Relaxed structures: NbWGe2Si2

In NbWGe2Si2 at 2.5 GPa, every Nb atom was replaced by Zr, Mo or Ta. Each began in the structure of NbWGe2Si2, and the atoms and the lattice relaxed at 2.5 GPa within its symmetry.

ZrWGe2Si2 (C2/m), at 2.5 GPa, relaxed in r2SCAN (VASP):
{"group": "C2/m", "cell": {"a": 8.853, "b": 3.301, "c": 6.847, "beta": 111.23}, "sites": [["Ge", "4i", 0.1619, 0.5, 0.307], ["Si", "4i", 0.1668, 0.5, 0.8485], ["W", "2a", 0, 0, 0], ["Zr", "2c", 0, 0, 0.5]]}

ZrWGe2Si2 (C2/m), at 2.5 GPa, relaxed in PBEsol (GPAW):
{"group": "C2/m", "cell": {"a": 8.878, "b": 3.276, "c": 6.777, "beta": 111.31}, "sites": [["Ge", "4i", 0.1638, 0.5, 0.3121], ["Si", "4i", 0.1663, 0.5, 0.8473], ["W", "2a", 0, 0, 0], ["Zr", "2c", 0, 0, 0.5]]}

MoWGe2Si2 (C2/m), at 2.5 GPa, relaxed in r2SCAN (VASP):
{"group": "C2/m", "cell": {"a": 8.59, "b": 3.255, "c": 6.51, "beta": 112.1}, "sites": [["Ge", "4i", 0.1648, 0.5, 0.3293], ["Mo", "2c", 0, 0, 0.5], ["Si", "4i", 0.1631, 0.5, 0.8356], ["W", "2a", 0, 0, 0]]}

MoWGe2Si2 (C2/m), at 2.5 GPa, relaxed in PBEsol (GPAW):
{"group": "C2/m", "cell": {"a": 8.593, "b": 3.242, "c": 6.483, "beta": 112.0}, "sites": [["Ge", "4i", 0.1651, 0.5, 0.3301], ["Mo", "2c", 0, 0, 0.5], ["Si", "4i", 0.1635, 0.5, 0.8354], ["W", "2a", 0, 0, 0]]}

TaWGe2Si2 (C2/m), at 2.5 GPa, relaxed in r2SCAN (VASP):
{"group": "C2/m", "cell": {"a": 8.723, "b": 3.281, "c": 6.578, "beta": 111.9}, "sites": [["Ge", "4i", 0.166, 0.5, 0.3251], ["Si", "4i", 0.1641, 0.5, 0.8402], ["Ta", "2c", 0, 0, 0.5], ["W", "2a", 0, 0, 0]]}

TaWGe2Si2 (C2/m), at 2.5 GPa, relaxed in PBEsol (GPAW):
{"group": "C2/m", "cell": {"a": 8.734, "b": 3.267, "c": 6.555, "beta": 111.82}, "sites": [["Ge", "4i", 0.1663, 0.5, 0.3258], ["Si", "4i", 0.1642, 0.5, 0.8399], ["Ta", "2c", 0, 0, 0.5], ["W", "2a", 0, 0, 0]]}
